Relaxed structures: Ba2Cd2Sb3

The amount of Ag in Ba2Cd2Sb3 was varied, by putting it in place of one Cd atom (site 1 of 2) in cells of 28 and 14 atoms. In each cell the atoms and the lattice relaxed.

Ba2Cd2Sb3 (C2/m), relaxed in PBEsol:
{"group": "C2/m", "cell": {"a": 17.909, "b": 4.818, "c": 13.335, "beta": 127.01}, "sites": [["Ba", "4i", 0.0998, 0, 0.441], ["Ba", "4i", 0.2366, 0, 0.8376], ["Cd", "4i", 0.0437, 0.5, 0.8093], ["Cd", "4i", 0.0912, 0, 0.1536], ["Sb", "4i", 0.0831, 0.5, 0.6251], ["Sb", "4i", 0.1132, 0, 0.9571], ["Sb", "4i", 0.155, 0.5, 0.3043]]}

Ba2Cd2Sb3 (C2/m), relaxed in r2SCAN+D3(BJ)-ATM:
{"group": "C2/m", "cell": {"a": 18.158, "b": 4.851, "c": 13.46, "beta": 126.81}, "sites": [["Ba", "4i", 0.1021, 0, 0.4444], ["Ba", "4i", 0.2359, 0, 0.8371], ["Cd", "4i", 0.0416, 0.5, 0.8102], ["Cd", "4i", 0.0909, 0, 0.1532], ["Sb", "4i", 0.0805, 0.5, 0.6249], ["Sb", "4i", 0.1126, 0, 0.9574], ["Sb", "4i", 0.1546, 0.5, 0.3031]]}

Ba2Cd2Sb3 (C2/m), relaxed in HSE06:
{"group": "C2/m", "cell": {"a": 18.248, "b": 4.864, "c": 13.511, "beta": 126.65}, "sites": [["Ba", "4i", 0.1026, 0, 0.4455], ["Ba", "4i", 0.2353, 0, 0.8366], ["Cd", "4i", 0.041, 0.5, 0.8111], ["Cd", "4i", 0.0906, 0, 0.1535], ["Sb", "4i", 0.0794, 0.5, 0.6245], ["Sb", "4i", 0.1132, 0, 0.9582], ["Sb", "4i", 0.1545, 0.5, 0.303]]}

Ag substituting for Cd (site 1 of 2) in Ba2Cd2Sb3 (C2/m), 12.5% Ag, relaxed in r2SCAN:
28
Lattice="-9.1526 2.4129 -0.0119 0.0023 9.6598 0.0001 -1.0435 2.4146 -10.8824" pbc="T T T"
Sb -3.504 7.245 -10.431
Sb -3.441 12.072 -10.411
Cd -9.755 4.826 -9.193
Ag -9.766 9.656 -9.244
Ba -6.717 7.268 -9.133
Ba -6.699 12.048 -9.138
Cd -3.253 4.858 -8.844
Cd -3.239 9.628 -8.844
Sb -9.801 7.265 -7.617
Sb -9.789 12.048 -7.617
Sb -5.505 4.827 -6.822
Sb -5.485 9.659 -6.807
Ba -2.721 2.414 -6.055
Ba -2.714 7.242 -6.075
Ba -7.462 7.243 -4.853
Ba -7.469 12.075 -4.855
Sb -4.687 4.826 -4.113
Sb -4.679 9.662 -4.101
Sb -0.394 2.43 -3.265
Sb -0.398 7.231 -3.27
Cd -6.881 4.85 -2.075
Cd -6.886 9.638 -2.078
Ba -3.527 2.418 -1.762
Ba -3.541 7.241 -1.768
Cd -0.431 9.659 -1.653
Cd -0.404 4.832 -1.547
Sb -6.776 2.412 -0.484
Sb -6.789 7.246 -0.463

Ag substituting for Cd (site 1 of 2) in Ba2Cd2Sb3 (C2/m), 12.5% Ag, relaxed in PBEsol:
28
Lattice="-8.96 2.3832 0.0262 0.0029 9.5439 0.0003 -0.9764 2.3853 -10.6839" pbc="T T T"
Sb -3.384 7.157 -10.221
Sb -3.338 11.927 -10.212
Ag -9.57 9.541 -9.074
Cd -9.507 4.767 -8.979
Ba -6.536 7.177 -8.941
Ba -6.522 11.906 -8.947
Cd -3.216 4.789 -8.649
Cd -3.201 9.522 -8.648
Sb -9.562 7.199 -7.435
Sb -9.55 11.881 -7.433
Sb -5.421 4.766 -6.68
Sb -5.401 9.545 -6.666
Ba -2.649 2.385 -5.971
Ba -2.657 7.155 -5.983
Ba -7.26 7.157 -4.704
Ba -7.266 11.928 -4.701
Sb -4.506 4.766 -4.01
Sb -4.497 9.547 -3.998
Sb -0.367 2.402 -3.23
Sb -0.373 7.143 -3.232
Cd -6.669 4.794 -2.019
Cd -6.674 9.519 -2.02
Ba -3.435 2.39 -1.713
Ba -3.454 7.153 -1.714
Cd -0.412 9.543 -1.627
Cd -0.395 4.774 -1.542
Sb -6.612 2.383 -0.445
Sb -6.633 7.158 -0.41

Ag substituting for Cd (site 1 of 2) in Ba2Cd2Sb3 (C2/m), 12.5% Ag, relaxed in HSE06:
28
Lattice="-9.1337 2.4025 -0.0225 0.005 9.6286 0.003 -1.0541 2.4033 -10.89" pbc="T T T"
Sb -3.514 7.216 -10.46
Sb -3.445 12.028 -10.434
Ag -9.786 9.621 -9.262
Cd -9.758 4.806 -9.21
Ba -6.704 7.244 -9.139
Ba -6.684 12.001 -9.142
Cd -3.24 4.839 -8.856
Cd -3.221 9.589 -8.857
Sb -9.788 7.23 -7.608
Sb -9.774 12.008 -7.606
Sb -5.496 4.807 -6.827
Sb -5.473 9.621 -6.809
Ba -2.724 7.214 -6.054
Ba -2.732 2.401 -6.035
Ba -7.441 7.219 -4.879
Ba -7.448 12.036 -4.885
Sb -4.683 4.81 -4.125
Sb -4.674 9.632 -4.11
Sb -0.395 2.42 -3.283
Sb -0.398 7.209 -3.287
Cd -6.88 4.831 -2.078
Cd -6.885 9.608 -2.079
Ba -3.528 2.408 -1.772
Ba -3.543 7.216 -1.776
Cd -0.419 9.626 -1.658
Cd -0.4 4.815 -1.567
Sb -6.754 2.403 -0.473
Sb -6.772 7.221 -0.462

Ag substituting for Cd (site 1 of 2) in Ba2Cd2Sb3 (C2/m), 25% Ag, relaxed in r2SCAN:
14
Lattice="0 -4.7913 0 -9.1646 2.3957 -0.0296 -1.0664 -2.3957 -10.9091" pbc="T T T"
Sb -3.504 -2.396 -10.446
Ag -9.796 0 -9.256
Ba -6.746 -2.396 -9.177
Cd -3.194 -4.791 -8.896
Sb -9.801 -2.396 -7.659
Sb -5.475 -4.791 -6.849
Ba -2.73 -2.396 -6.086
Ba -7.497 -2.396 -4.882
Sb -4.726 0 -4.132
Sb -0.421 -2.396 -3.272
Cd -6.921 0 -2.085
Ba -3.562 -2.396 -1.776
Cd -0.421 -4.791 -1.579
Sb -6.823 -2.396 -0.477

Ag substituting for Cd (site 1 of 2) in Ba2Cd2Sb3 (C2/m), 25% Ag, relaxed in PBEsol:
14
Lattice="0 -4.7368 0 -8.9634 2.3684 0.0075 -0.9995 -2.3684 -10.7035" pbc="T T T"
Sb -3.38 -2.368 -10.233
Ag -9.584 0 -9.07
Ba -6.555 -2.368 -8.977
Cd -3.171 -4.737 -8.682
Sb -9.556 -2.368 -7.484
Sb -5.389 -4.737 -6.703
Ba -2.661 -2.368 -5.992
Ba -7.282 -2.368 -4.732
Sb -4.535 0 -4.021
Sb -0.393 -2.368 -3.237
Cd -6.7 0 -2.025
Ba -3.47 -2.368 -1.722
Cd -0.406 -4.737 -1.571
Sb -6.659 -2.368 -0.423

Ag substituting for Cd (site 1 of 2) in Ba2Cd2Sb3 (C2/m), 25% Ag, relaxed in r2SCAN+D3(BJ)-ATM:
14
Lattice="0 -4.7602 0 -9.1062 2.3801 -0.0235 -1.0525 -2.3801 -10.8521" pbc="T T T"
Sb -3.478 -2.38 -10.393
Ag -9.747 0 -9.217
Ba -6.694 -2.38 -9.123
Cd -3.179 -4.76 -8.839
Sb -9.731 -2.38 -7.605
Sb -5.445 -4.76 -6.812
Ba -2.709 -2.38 -6.045
Ba -7.443 -2.38 -4.853
Sb -4.68 0 -4.106
Sb -0.417 -2.38 -3.263
Cd -6.865 0 -2.072
Ba -3.537 -2.38 -1.765
Cd -0.415 -4.76 -1.572
Sb -6.772 -2.38 -0.465

Ag substituting for Cd (site 1 of 2) in Ba2Cd2Sb3 (C2/m), 25% Ag, relaxed in HSE06:
14
Lattice="0 -4.7752 0 -9.1409 2.3876 -0.0342 -1.069 -2.3876 -10.9364" pbc="T T T"
Sb -3.505 -2.388 -10.486
Ag -9.814 0 -9.306
Ba -6.73 -2.388 -9.197
Cd -3.169 -4.775 -8.927
Sb -9.77 -2.388 -7.663
Sb -5.451 -4.775 -6.863
Ba -2.731 -2.388 -6.08
Ba -7.48 -2.388 -4.903
Sb -4.724 0 -4.149
Sb -0.424 -2.388 -3.284
Cd -6.913 0 -2.082
Ba -3.557 -2.388 -1.79
Cd -0.413 -4.775 -1.593
Sb -6.79 -2.388 -0.472
